Hexagonal Sc2LuAlO6 from first principles

Sc2LuAlO6 was modelled from Sc2GaAlO6 (P-6m2; itself made from InGaO3 by substitution) by replacing Ga by Lu.

How was it computed?
VASP relaxed the cell in PBEsol, with PBE PAW potentials (O, Al, Sc_sv, Lu), a 520 eV cutoff, Gaussian smearing of 0.02 eV. That geometry also served for the hybrid HSE03 (VASP). A copy was also relaxed with the machine-learned potential MACE-MPA-0.

Computing times, on virtual CPUs of a shared server
Method | k-points | One run
PBEsol (VASP) | 10×10×3 | not given
r2SCAN (GPAW) | 10×10×3 | 7.6 min on 6 CPUs
HSE03 (VASP) | 6×6×1 | not given
MACE-MPA-0 | n/a | under 1 s on 1 CPU
One run is the wall time to compute the 10-atom cell from scratch, at fixed geometry with those k-points, plus any analysis of its bands, orbitals and charges, which differs between methods.

A machine-learned potential finds that this structure, once disturbed, distorts and gains at least 13 meV per atom.

Where are the atoms?
data_Sc2LuAlO6
_symmetry_space_group_name_H-M 'P-6m2'
_symmetry_Int_Tables_number 187
_cell_length_a 3.422
_cell_length_b 3.422
_cell_length_c 11.733
_cell_angle_alpha 90
_cell_angle_beta 90
_cell_angle_gamma 120
loop_
_atom_site_label
_atom_site_fract_x
_atom_site_fract_y
_atom_site_fract_z
O1 0.3333 0.6667 0.1537
O2 0.6667 0.3333 0.3114
O3 0 0 0
O4 0 0 0.5
Al1 0.3333 0.6667 0
Sc1 0 0 0.2296
Lu1 0.6667 0.3333 0.5

What is known of its stability?
At 0 K, MACE-MPA-0 finds it unstable, with imaginary vibration at the zone centre (down to 109i cm⁻¹).

What does the calculation predict?
Property | Method and value
Band gap (eV) | PBEsol gives 3.45, HSE03 gives 5.01
Formation energy (eV/atom) | PBEsol gives −3.347, MACE-MPA-0 gives −3.439
Volume per atom (Å³) | PBEsol gives 11.90, MACE-MPA-0 gives 12.16
Bulk modulus (GPa) | MACE-MPA-0 gives 160
Harmonic-mean electron mass (m_e) | PBEsol gives 0.590

In PBEsol the gap is indirect; the valence edge is mainly O p and Lu f; the conduction edge is mainly Lu d.